Relaxed structures: WCu5

Hydrostatic pressure was applied to WCu5. The atoms and the lattice relaxed at each pressure.

WCu5 (P6322), relaxed in r2SCAN (VASP):
{"group": "P6_322", "cell": {"a": 4.468, "c": 8.578}, "sites": [["Cu", "2b", 0, 0, 0.25], ["Cu", "2d", "1/3", "2/3", 0.75], ["Cu", "6g", 0, 0.3298, 0.5], ["W", "2c", "1/3", "2/3", 0.25]]}

WCu5 (P6322), relaxed in WC (GPAW):
{"group": "P6_322", "cell": {"a": 4.462, "c": 8.568}, "sites": [["Cu", "2b", 0, 0, 0.25], ["Cu", "2d", "1/3", "2/3", 0.75], ["Cu", "6g", 0, 0.3296, 0.5], ["W", "2c", "1/3", "2/3", 0.25]]}

WCu5 (P6322), at 3 GPa, relaxed in r2SCAN (VASP):
{"group": "P6_322", "cell": {"a": 4.446, "c": 8.53}, "sites": [["Cu", "2b", 0, 0, 0.25], ["Cu", "2d", "1/3", "2/3", 0.75], ["Cu", "6g", 0, 0.3294, 0.5], ["W", "2c", "1/3", "2/3", 0.25]]}

WCu5 (P6322), at 3 GPa, relaxed in PBE (VASP):
{"group": "P6_322", "cell": {"a": 4.494, "c": 8.627}, "sites": [["Cu", "2b", 0, 0, 0.25], ["Cu", "2d", "1/3", "2/3", 0.75], ["Cu", "6g", 0, 0.3302, 0.5], ["W", "2c", "1/3", "2/3", 0.25]]}

WCu5 (P6322), at 3 GPa, relaxed in WC (GPAW):
{"group": "P6_322", "cell": {"a": 4.441, "c": 8.519}, "sites": [["Cu", "2b", 0, 0, 0.25], ["Cu", "2d", "1/3", "2/3", 0.75], ["Cu", "6g", 0, 0.3292, 0.5], ["W", "2c", "1/3", "2/3", 0.25]]}

WCu5 (P6322), at 6 GPa, relaxed in r2SCAN (VASP):
{"group": "P6_322", "cell": {"a": 4.426, "c": 8.485}, "sites": [["Cu", "2b", 0, 0, 0.25], ["Cu", "2d", "1/3", "2/3", 0.75], ["Cu", "6g", 0, 0.329, 0.5], ["W", "2c", "1/3", "2/3", 0.25]]}

WCu5 (P6322), at 6 GPa, relaxed in PBE (VASP):
{"group": "P6_322", "cell": {"a": 4.471, "c": 8.575}, "sites": [["Cu", "2b", 0, 0, 0.25], ["Cu", "2d", "1/3", "2/3", 0.75], ["Cu", "6g", 0, 0.3298, 0.5], ["W", "2c", "1/3", "2/3", 0.25]]}

WCu5 (P6322), at 6 GPa, relaxed in WC (GPAW):
{"group": "P6_322", "cell": {"a": 4.421, "c": 8.475}, "sites": [["Cu", "2b", 0, 0, 0.25], ["Cu", "2d", "1/3", "2/3", 0.75], ["Cu", "6g", 0, 0.329, 0.5], ["W", "2c", "1/3", "2/3", 0.25]]}

WCu5 (P6322), at 9 GPa, relaxed in r2SCAN (VASP):
{"group": "P6_322", "cell": {"a": 4.407, "c": 8.443}, "sites": [["Cu", "2b", 0, 0, 0.25], ["Cu", "2d", "1/3", "2/3", 0.75], ["Cu", "6g", 0, 0.3288, 0.5], ["W", "2c", "1/3", "2/3", 0.25]]}

WCu5 (P6322), at 9 GPa, relaxed in PBE (VASP):
{"group": "P6_322", "cell": {"a": 4.45, "c": 8.528}, "sites": [["Cu", "2b", 0, 0, 0.25], ["Cu", "2d", "1/3", "2/3", 0.75], ["Cu", "6g", 0, 0.3294, 0.5], ["W", "2c", "1/3", "2/3", 0.25]]}

WCu5 (P6322), at 9 GPa, relaxed in WC (GPAW):
{"group": "P6_322", "cell": {"a": 4.403, "c": 8.433}, "sites": [["Cu", "2b", 0, 0, 0.25], ["Cu", "2d", "1/3", "2/3", 0.75], ["Cu", "6g", 0, 0.3288, 0.5], ["W", "2c", "1/3", "2/3", 0.25]]}

WCu5 (P6322), at 12 GPa, relaxed in r2SCAN (VASP):
{"group": "P6_322", "cell": {"a": 4.39, "c": 8.403}, "sites": [["Cu", "2b", 0, 0, 0.25], ["Cu", "2d", "1/3", "2/3", 0.75], ["Cu", "6g", 0, 0.3286, 0.5], ["W", "2c", "1/3", "2/3", 0.25]]}

WCu5 (P6322), at 12 GPa, relaxed in PBE (VASP):
{"group": "P6_322", "cell": {"a": 4.431, "c": 8.485}, "sites": [["Cu", "2b", 0, 0, 0.25], ["Cu", "2d", "1/3", "2/3", 0.75], ["Cu", "6g", 0, 0.3292, 0.5], ["W", "2c", "1/3", "2/3", 0.25]]}

WCu5 (P6322), at 12 GPa, relaxed in WC (GPAW):
{"group": "P6_322", "cell": {"a": 4.385, "c": 8.395}, "sites": [["Cu", "2b", 0, 0, 0.25], ["Cu", "2d", "1/3", "2/3", 0.75], ["Cu", "6g", 0, 0.3285, 0.5], ["W", "2c", "1/3", "2/3", 0.25]]}
